Relaxed structures: ZnO

In ZnO, one O atom in 16 was replaced by H or Br. All runs used one cell of 32 atoms, in which the atoms and the lattice relaxed.

H substituting for O in ZnO (Fm-3m), 1 in 16, relaxed in r2SCAN (VASP):
{"group": "Im-3m", "cell": {"a": 8.592}, "sites": [["H", "2a", 0, 0, 0], ["O", "6b", 0, 0, 0.5], ["O", "24h", 0, 0.2471, 0.2471], ["Zn", "8c", 0.25, 0.25, 0.25], ["Zn", "12d", 0, 0.25, 0.5], ["Zn", "12e", 0, 0, 0.2544]]}

H substituting for O in ZnO (Fm-3m), 1 in 16, relaxed in PBEsol (Quantum ESPRESSO):
{"group": "Im-3m", "cell": {"a": 8.565}, "sites": [["H", "2a", 0, 0, 0], ["O", "6b", 0, 0, 0.5], ["O", "24h", 0, 0.2471, 0.2471], ["Zn", "8c", 0.25, 0.25, 0.25], ["Zn", "12d", 0, 0.25, 0.5], ["Zn", "12e", 0, 0, 0.2533]]}

H substituting for O in ZnO (Fm-3m), 1 in 16, relaxed in LDA (SIESTA):
{"group": "Im-3m", "cell": {"a": 8.422}, "sites": [["H", "2a", 0, 0, 0], ["O", "6b", 0, 0, 0.5], ["O", "24h", 0, 0.2473, 0.2473], ["Zn", "8c", 0.25, 0.25, 0.25], ["Zn", "12d", 0, 0.25, 0.5], ["Zn", "12e", 0, 0, 0.2528]]}

Br substituting for O in ZnO (Fm-3m), 1 in 16, relaxed in r2SCAN (VASP):
{"group": "Im-3m", "cell": {"a": 8.758}, "sites": [["Br", "2a", 0, 0, 0], ["O", "6b", 0, 0, 0.5], ["O", "24h", 0, 0.2524, 0.2524], ["Zn", "8c", 0.25, 0.25, 0.25], ["Zn", "12d", 0, 0.25, 0.5], ["Zn", "12e", 0, 0, 0.2774]]}

Br substituting for O in ZnO (Fm-3m), 1 in 16, relaxed in PBEsol (Quantum ESPRESSO):
{"group": "Im-3m", "cell": {"a": 8.727}, "sites": [["Br", "2a", 0, 0, 0], ["O", "6b", 0, 0, 0.5], ["O", "24h", 0, 0.2523, 0.2523], ["Zn", "8c", 0.25, 0.25, 0.25], ["Zn", "12d", 0, 0.25, 0.5], ["Zn", "12e", 0, 0, 0.2772]]}

Br substituting for O in ZnO (Fm-3m), 1 in 16, relaxed in LDA (SIESTA):
{"group": "Im-3m", "cell": {"a": 8.591}, "sites": [["Br", "2a", 0, 0, 0], ["O", "6b", 0, 0, 0.5], ["O", "24h", 0, 0.2519, 0.2519], ["Zn", "8c", 0.25, 0.25, 0.25], ["Zn", "12d", 0, 0.25, 0.5], ["Zn", "12e", 0, 0, 0.2776]]}
